Relaxed structures: BaCoGa4

One point defect at a time was put into BaCoGa4: Ga-on-Co antisite; Ga vacancy (7-fold site). The perfect cell has 24 atoms. Its lattice was held, and the atoms relaxed.

BaCoGa4 (Pmma), relaxed in r2SCAN:
{"group": "Pmma", "cell": {"a": 7.728, "b": 4.02, "c": 7.764}, "sites": [["Ba", "2e", 0.25, 0, 0.5974], ["Co", "2e", 0.25, 0, 0.1561], ["Ga", "2a", 0, 0, 0], ["Ga", "2f", 0.25, 0.5, 0.941], ["Ga", "4j", 0.0766, 0.5, 0.2523]]}

BaCoGa4 (Pmma), relaxed in PBEsol:
{"group": "Pmma", "cell": {"a": 7.681, "b": 3.986, "c": 7.613}, "sites": [["Ba", "2e", 0.25, 0, 0.3999], ["Co", "2e", 0.25, 0, 0.8386], ["Ga", "2a", 0, 0, 0], ["Ga", "2f", 0.25, 0.5, 0.0585], ["Ga", "4j", 0.0741, 0.5, 0.74]]}

A neutral Ga-on-Co antisite in BaCoGa4 (Pmma), 24-atom cell, relaxed in r2SCAN:
{"group": "Fmm2", "cell": {"a": 8.04, "b": 15.456, "c": 15.528}, "sites": [["Ba", "4a", 0, 0, 0.424], ["Ba", "4a", 0, 0, 0.9303], ["Ba", "8c", 0, 0.2406, 0.826], ["Co", "4a", 0, 0, 0.1956], ["Co", "8c", 0, 0.25, 0.5444], ["Ga", "4a", 0, 0, 0.7253], ["Ga", "8b", 0.25, 0.25, 0.1527], ["Ga", "8c", 0, 0.1217, 0.6167], ["Ga", "8c", 0, 0.1276, 0.1227], ["Ga", "8d", 0.245, 0, 0.0961], ["Ga", "16e", 0.224, 0.0911, 0.2559], ["Ga", "16e", 0.2483, 0.1645, 0.4961]]}

A neutral Ga-on-Co antisite in BaCoGa4 (Pmma), 24-atom cell, relaxed in PBEsol:
{"group": "Fmm2", "cell": {"a": 7.971, "b": 15.363, "c": 15.226}, "sites": [["Ba", "4a", 0, 0, 0.1756], ["Ba", "4a", 0, 0, 0.682], ["Ba", "8c", 0, 0.2399, 0.5745], ["Co", "4a", 0, 0, 0.9483], ["Co", "8c", 0, 0.25, 0.2916], ["Ga", "4a", 0, 0, 0.4782], ["Ga", "8b", 0.25, 0.25, 0.4025], ["Ga", "8c", 0, 0.1218, 0.3671], ["Ga", "8c", 0, 0.1275, 0.8724], ["Ga", "8d", 0.2455, 0, 0.8462], ["Ga", "16e", 0.2233, 0.0925, 0.0096], ["Ga", "16e", 0.2482, 0.1634, 0.2422]]}

A neutral Ga vacancy (7-fold site) in BaCoGa4 (Pmma), 24-atom cell, relaxed in r2SCAN:
23
Lattice="0 8.0405 0 0 -4.0202 -7.7639 -7.7282 4.0202 0" pbc="T T T"
Ga -3.839 -0.09 -7.698
Ga -3.839 4.11 -7.698
Ga -5.957 6.03 -7.451
Ga -5.759 2.01 -7.303
Co -1.891 0.007 -6.524
Co -1.891 4.014 -6.524
Ga -0.548 -2.01 -5.863
Ga -3.266 2.01 -5.77
Ga -0.59 2.01 -5.779
Ga -3.203 6.03 -5.749
Ba -5.787 4.055 -4.661
Ba -5.787 8.005 -4.661
Ba -1.955 0.017 -3.097
Ba -1.955 4.004 -3.097
Ga -4.662 2.01 -1.953
Ga -7.126 6.03 -1.991
Ga -4.424 6.03 -1.961
Co -5.721 4.093 -1.168
Co -5.721 7.968 -1.168
Ga -1.918 2.01 -0.436
Ga -1.976 6.03 -0.392
Ga -0.02 -0.019 -0.1
Ga -0.02 4.039 -0.1

A neutral Ga vacancy (7-fold site) in BaCoGa4 (Pmma), 24-atom cell, relaxed in PBEsol:
23
Lattice="0 7.9711 0 0 -3.9856 -7.6131 -7.6813 3.9856 0" pbc="T T T"
Ga -3.824 -0.089 -7.55
Ga -3.824 4.075 -7.55
Ga -5.915 5.978 -7.322
Ga -5.727 1.993 -7.168
Co -1.887 0.007 -6.36
Co -1.887 3.978 -6.36
Ga -0.532 -1.993 -5.711
Ga -3.269 1.993 -5.587
Ga -0.571 1.993 -5.602
Ga -3.207 5.978 -5.585
Ba -5.757 4.017 -4.585
Ba -5.757 7.94 -4.585
Ba -1.927 0.001 -3.024
Ba -1.927 3.984 -3.024
Ga -4.577 1.993 -1.977
Ga -7.098 5.978 -2.011
Ga -4.374 5.978 -1.98
Co -5.693 4.056 -1.192
Co -5.693 7.9 -1.192
Ga -1.91 1.993 -0.438
Ga -1.98 5.978 -0.367
Ga -0.025 -0.022 -0.102
Ga -0.025 4.008 -0.102
